Relaxed structures: MoCo

Biaxial strain was applied to MoCo in the (0001) plane. Positive strain is tensile. Indices refer to the conventional cell of the ordered crystal (R-3m). On the cubic axes of the simpler crystal in which Co and Mo aren't told apart, (0001) is of the type {111}. The atoms and the rest of the lattice relaxed, so that the only stress is the imposed one.

MoCo (R-3m), spin-polarized, relaxed in PBE:
{"group": "R-3m", "cell": {"a": 2.673, "c": 12.982}, "sites": [["Co", "3a", 0, 0, 0], ["Mo", "3b", 0, 0, 0.5]]}

MoCo (R-3m), -1.5% biaxial strain in the (0001) plane, spin-polarized, relaxed in PBE:
{"group": "R-3m", "cell": {"a": 2.633, "c": 13.082}, "sites": [["Co", "3a", 0, 0, 0], ["Mo", "3b", 0, 0, 0.5]]}

MoCo (R-3m), -0.75% biaxial strain in the (0001) plane, spin-polarized, relaxed in PBE:
{"group": "R-3m", "cell": {"a": 2.653, "c": 13.032}, "sites": [["Co", "3a", 0, 0, 0], ["Mo", "3b", 0, 0, 0.5]]}

MoCo (R-3m), +0.75% biaxial strain in the (0001) plane, spin-polarized, relaxed in PBE:
{"group": "R-3m", "cell": {"a": 2.694, "c": 12.931}, "sites": [["Co", "3a", 0, 0, 0], ["Mo", "3b", 0, 0, 0.5]]}

MoCo (R-3m), +1.5% biaxial strain in the (0001) plane, spin-polarized, relaxed in PBE:
{"group": "R-3m", "cell": {"a": 2.714, "c": 12.878}, "sites": [["Co", "3a", 0, 0, 0], ["Mo", "3b", 0, 0, 0.5]]}

MoCo (R-3m), +1.5% biaxial strain in the (0001) plane, other dimensions held, spin-polarized, relaxed in PBE:
{"group": "R-3m", "cell": {"a": 2.714, "c": 12.982}, "sites": [["Co", "3a", 0, 0, 0], ["Mo", "3b", 0, 0, 0.5]]}
